Cubic LiTaRuSn from first principles

The starting structure is a calculated one from the Open Quantum Materials Database.

Method
Structure relaxed by r2SCAN in the program VASP. Also run on that structure: the hybrid HSE06 (VASP). Relaxed separately: PBEsol (VASP).

Computing times, on virtual CPUs of a shared AMD EPYC server
Method | k-points | One run
r2SCAN (VASP) | 8×8×8 | not given
PBEsol (VASP) | 8×8×8 | not given
SCAN (VASP) | 8×8×8 | not given
rMS-RPBEl (VASP) | 8×8×8 | not given
HSE06 (VASP) | 4×4×4 | not given
DD-r2SCANH (VASP) | 4×4×4 | not given
RPA@r2SCAN (VASP) | n/a | not given
PBEsol+DMFT (w2dynamics) | 16×16×16 | 7.4 min on 8 CPUs
One run is the wall time to compute the 4-atom cell from scratch, at fixed geometry with those k-points, plus any analysis of its bands, orbitals and charges, which differs between methods. One run of DD-r2SCANH (VASP) leaves out the run for its permittivity. The RPA's time for a cell covers about twenty starts of its program, on the primitive cell and several k-meshes, which count as one run. DMFT's k-points and times are for primitive cells, which can have fewer atoms, and one run covers its bands and all the iterations of its loop.

For the thermal conductivity, force constants were fitted to randomly displaced supercells, with k-meshes of their own, for the phonons' Boltzmann equation with three-phonon, four-phonon and isotope scattering. The crystal is perfect, ordered and at its 0 K volume, and conduction and scattering by electrons are left out. With r2SCAN or PBEsol, half of about 90 measured crystals came within a fifth and nine in ten within a factor of 2, not counting the softest and most anharmonic, for which no value is given. Where no program gave Born charges under r2SCAN, PBEsol's were used, which in eleven tests changed a value by up to 4%. A learned potential lacks long-range dipole forces, and is typically 10 to 25% from DFT.

Structure
The crystal is cubic (F-43m). Its primitive cell in POSCAR format:
LiTaRuSn
1.0
0 3.1486 3.1486
3.1486 0 3.1486
3.1486 3.1486 0
Li Ru Sn Ta
1 1 1 1
Direct
0 0 0
0.5 0.5 0.5
0.25 0.25 0.25
0.75 0.75 0.75

Stability
At 0 K, PBEsol finds no imaginary vibration at the zone centre. The RPA's numerical error is about 5 meV per atom in a crystal with a clear gap and 15 in one without, or at times three times that, so it doesn't resolve smaller differences. In RPA@r2SCAN (VASP), at the r2SCAN geometry, this crystal's formation energy from the elements is −0.411 eV/atom.

Properties
Band gap (eV): r2SCAN gives 0.91, HSE06 gives 1.29, PBEsol gives 0.70
Formation energy (eV/atom): r2SCAN gives −0.400, PBEsol gives −0.368
Volume per atom (Å³): r2SCAN gives 15.61, PBEsol gives 15.34
Mean lattice thermal conductivity at 300 K (W/(m K)): r2SCAN gives 18.4, PBEsol gives 18.8

In r2SCAN the gap is indirect; the valence edge is mainly Ru d and Ta d; the conduction edge is mainly Ta d. Dynamical mean-field theory (PBEsol+DMFT in w2dynamics; U = 4.7 eV and J = 0.62 eV on Ru d) describes the paramagnet at 600 K. Such results depend on U and J, and a gap is typically 0.6 eV off. The paramagnet is an insulator, whose states are 38% Ru d just below the gap and 12% just above. It has a gap of about 0.8 eV and no large unscreened d moment.